Relaxed structures: OsRuFe2P8

A uniaxial stress strained OsRuFe2P8 along [001]. Positive strain is tensile. Indices refer to the conventional cell of the ordered crystal (C2/m). The atoms and the rest of the lattice relaxed, so that the only stress is the imposed one.

OsRuFe2P8 (C2/m), -1% uniaxial strain along [001], relaxed in HSE06:
{"group": "C2/m", "cell": {"a": 9.935, "b": 5.616, "c": 7.53, "beta": 130.36}, "sites": [["Fe", "4g", 0, 0.25, 0], ["Os", "2c", 0, 0, 0.5], ["P", "4i", 0.1019, 0.5, 0.8788], ["P", "4i", 0.1026, 0, 0.8794], ["P", "8j", 0.2383, 0.2508, 0.6353], ["Ru", "2d", 0, 0.5, 0.5]]}

OsRuFe2P8 (C2/m), -1% uniaxial strain along [001], relaxed in PBEsol:
{"group": "C2/m", "cell": {"a": 9.97, "b": 5.617, "c": 7.535, "beta": 130.71}, "sites": [["Fe", "4g", 0, 0.2502, 0], ["Os", "2c", 0, 0, 0.5], ["P", "4i", 0.1002, 0.5, 0.8767], ["P", "4i", 0.1014, 0, 0.878], ["P", "8j", 0.2402, 0.2508, 0.6385], ["Ru", "2d", 0, 0.5, 0.5]]}

OsRuFe2P8 (C2/m), -1% uniaxial strain along [001], relaxed in r2SCAN:
{"group": "C2/m", "cell": {"a": 9.989, "b": 5.686, "c": 7.57, "beta": 130.54}, "sites": [["Fe", "4g", 0, 0.2501, 0], ["Os", "2c", 0, 0, 0.5], ["P", "4i", 0.1014, 0.5, 0.8785], ["P", "4i", 0.1021, 0, 0.8788], ["P", "8j", 0.2385, 0.2505, 0.6358], ["Ru", "2d", 0, 0.5, 0.5]]}

OsRuFe2P8 (C2/m), +1% uniaxial strain along [001], relaxed in HSE06:
{"group": "C2/m", "cell": {"a": 10.024, "b": 5.597, "c": 7.625, "beta": 130.66}, "sites": [["Fe", "4g", 0, 0.2501, 0], ["Os", "2c", 0, 0, 0.5], ["P", "4i", 0.2231, 0, 0.1221], ["P", "4i", 0.2236, 0.5, 0.1221], ["P", "8j", 0.1044, 0.2508, 0.366], ["Ru", "2d", 0, 0.5, 0.5]]}

OsRuFe2P8 (C2/m), +1% uniaxial strain along [001], relaxed in PBEsol:
{"group": "C2/m", "cell": {"a": 10.063, "b": 5.596, "c": 7.601, "beta": 130.8}, "sites": [["Fe", "4g", 0, 0.2499, 0], ["Os", "2c", 0, 0, 0.5], ["P", "4i", 0.2236, 0, 0.1245], ["P", "4i", 0.2239, 0.5, 0.1238], ["P", "8j", 0.103, 0.2508, 0.3628], ["Ru", "2d", 0, 0.5, 0.5]]}

OsRuFe2P8 (C2/m), +1% uniaxial strain along [001], relaxed in r2SCAN:
{"group": "C2/m", "cell": {"a": 10.082, "b": 5.664, "c": 7.643, "beta": 130.66}, "sites": [["Fe", "4g", 0, 0.25, 0], ["Os", "2c", 0, 0, 0.5], ["P", "4i", 0.223, 0, 0.1225], ["P", "4i", 0.2238, 0.5, 0.1228], ["P", "8j", 0.1039, 0.2506, 0.3654], ["Ru", "2d", 0, 0.5, 0.5]]}

OsRuFe2P8 (C2/m), +2% uniaxial strain along [001], relaxed in HSE06:
{"group": "C2/m", "cell": {"a": 10.068, "b": 5.588, "c": 7.614, "beta": 130.3}, "sites": [["Fe", "4g", 0, 0.2501, 0], ["Os", "2c", 0, 0, 0.5], ["P", "4i", 0.223, 0, 0.1224], ["P", "4i", 0.2238, 0.5, 0.1228], ["P", "8j", 0.105, 0.2508, 0.3667], ["Ru", "2d", 0, 0.5, 0.5]]}

OsRuFe2P8 (C2/m), +2% uniaxial strain along [001], relaxed in PBEsol:
{"group": "C2/m", "cell": {"a": 10.11, "b": 5.586, "c": 7.588, "beta": 130.44}, "sites": [["Fe", "4g", 0, 0.2499, 0], ["Os", "2c", 0, 0, 0.5], ["P", "4i", 0.2236, 0, 0.125], ["P", "4i", 0.2241, 0.5, 0.1246], ["P", "8j", 0.1037, 0.2509, 0.3634], ["Ru", "2d", 0, 0.5, 0.5]]}

OsRuFe2P8 (C2/m), +2% uniaxial strain along [001], relaxed in r2SCAN:
{"group": "C2/m", "cell": {"a": 10.129, "b": 5.654, "c": 7.633, "beta": 130.31}, "sites": [["Fe", "4g", 0, 0.25, 0], ["Os", "2c", 0, 0, 0.5], ["P", "4i", 0.223, 0, 0.1228], ["P", "4i", 0.224, 0.5, 0.1234], ["P", "8j", 0.1044, 0.2506, 0.3659], ["Ru", "2d", 0, 0.5, 0.5]]}

OsRuFe2P8 (C2/m), +2% uniaxial strain along [001], other dimensions held, relaxed in HSE06:
{"group": "C2/m", "cell": {"a": 10.066, "b": 5.606, "c": 7.64, "beta": 130.31}, "sites": [["Fe", "4g", 0, 0.2501, 0], ["Os", "2c", 0, 0, 0.5], ["P", "4i", 0.2231, 0, 0.1223], ["P", "4i", 0.2239, 0.5, 0.1228], ["P", "8j", 0.1049, 0.2508, 0.3667], ["Ru", "2d", 0, 0.5, 0.5]]}

OsRuFe2P8 (C2/m), +2% uniaxial strain along [001], other dimensions held, relaxed in PBEsol:
{"group": "C2/m", "cell": {"a": 10.104, "b": 5.606, "c": 7.616, "beta": 130.44}, "sites": [["Fe", "4g", 0, 0.2499, 0], ["Os", "2c", 0, 0, 0.5], ["P", "4i", 0.2238, 0, 0.1249], ["P", "4i", 0.2242, 0.5, 0.1246], ["P", "8j", 0.1034, 0.2508, 0.3632], ["Ru", "2d", 0, 0.5, 0.5]]}

OsRuFe2P8 (C2/m), +2% uniaxial strain along [001], other dimensions held, relaxed in r2SCAN:
{"group": "C2/m", "cell": {"a": 10.123, "b": 5.675, "c": 7.657, "beta": 130.3}, "sites": [["Fe", "4g", 0, 0.25, 0], ["Os", "2c", 0, 0, 0.5], ["P", "4i", 0.2231, 0, 0.1227], ["P", "4i", 0.2241, 0.5, 0.1235], ["P", "8j", 0.1043, 0.2506, 0.3659], ["Ru", "2d", 0, 0.5, 0.5]]}
